Crystal record: Dy2S2Te (I4/mmm)

This crystal was modelled from Pr2O2Te (I4/mmm) by replacing O by S, then replacing Pr by Ce, then replacing Ce by Dy.

Method
VASP relaxed the cell in PBEsol, with PBE PAW potentials (S, Te, Dy), a 500 eV cutoff, Gaussian smearing of 0.1 eV. A copy was also relaxed with the machine-learned potential PET-OMat-S.

Computing times, on virtual CPUs of a shared AMD EPYC server
Method | k-points | One run
PBEsol (VASP) | 9×9×9 | 8.5 min on 16 CPUs
HSE06 (VASP) | 5×5×5 | 2.6 h on 16 CPUs
PET-OMat-S | n/a | under 1 s on 1 CPU
One run is the wall time to compute the 5-atom cell from scratch, at fixed geometry with those k-points, plus any analysis of its bands, orbitals and charges, which differs between methods.

A machine-learned potential finds that this structure, once disturbed, distorts and gains at least 284 meV per atom. The formation energy's elemental references include the S8 molecule. PBEsol: Without U the 4f levels lie too near the Fermi level. The density of states is a broadened average over interpolated bands, and can be 20% or more from the value at the Fermi level itself. The spins were started parallel, and another order may lie lower.

Structure
{"space_group": "I4/mmm (No. 139)", "abc_angstrom": [4.33, 4.33, 13.572], "angles": [90, 90, 90], "sites": [["S", "4d", 0, 0.5, 0.25], ["Te", "2a", 0, 0, 0], ["Dy", "4e", 0, 0, 0.3615]]}

Properties
Property | Method and value
Formation energy (eV/atom) | PBEsol gives −1.572, PET-OMat-S gives −1.593
Spin moment per atom (μB) | PBEsol gives 1.95
Volume per atom (Å³) | PBEsol gives 25.45, PET-OMat-S gives 27.23
Density of states at E_F (states/eV per atom) | PBEsol gives 3.02

It has no band gap in PBEsol, and the states at the Fermi level are mainly Dy f. r2SCAN-L in the program VASP has no result, as it failed a test of convergence.

Stability
At 0 K, PET-OMat-S finds it unstable against strain.